Relaxed structures: GdNiO3

In GdNiO3, one Gd atom in 8 was replaced by Ti or Sr. All runs used one cell of 40 atoms, in which the atoms and the lattice relaxed.

Ti substituting for Gd in GdNiO3 (R-3c), 1 in 8, spin-polarized, relaxed in PBEsol:
{"group": "R3", "cell": {"a": 10.658, "c": 12.643}, "sites": [["Gd", "3a", 0, 0, 0.7528], ["Gd", "9b", 0.0068, 0.5033, 0.2528], ["Gd", "9b", 0.1676, 0.3446, 0.0816], ["Ni", "3a", 0, 0, 0.5007], ["Ni", "3a", 0, 0, 0.9904], ["Ni", "9b", 0.0079, 0.5022, 0.0004], ["Ni", "9b", 0.1696, 0.8293, 0.8329], ["O", "9b", 0.0033, 0.826, 0.2474], ["O", "9b", 0.0041, 0.2152, 0.7479], ["O", "9b", 0.0074, 0.7076, 0.7413], ["O", "9b", 0.0391, 0.8717, 0.9093], ["O", "9b", 0.0489, 0.3714, 0.9251], ["O", "9b", 0.0587, 0.1809, 0.4334], ["O", "9b", 0.1542, 0.0343, 0.0868], ["O", "9b", 0.1757, 0.1202, 0.5823], ["Ti", "3a", 0, 0, 0.2015]]}

Sr substituting for Gd in GdNiO3 (R-3c), 1 in 8, spin-polarized, relaxed in PBEsol:
{"group": "R32", "cell": {"a": 10.735, "c": 12.471}, "sites": [["Gd", "3b", 0, 0, 0.5], ["Gd", "9d", 0, 0.5009, 0], ["Gd", "9e", 0, 0.5003, 0.5], ["Ni", "6c", 0, 0, 0.2497], ["Ni", "18f", 0.0007, 0.5002, 0.2497], ["O", "9d", 0, 0.2871, 0], ["O", "9d", 0, 0.7775, 0], ["O", "9e", 0, 0.2116, 0.5], ["O", "9e", 0, 0.7134, 0.5], ["O", "18f", 0.0453, 0.8804, 0.6648], ["O", "18f", 0.0487, 0.1739, 0.1734], ["Sr", "3a", 0, 0, 0]]}
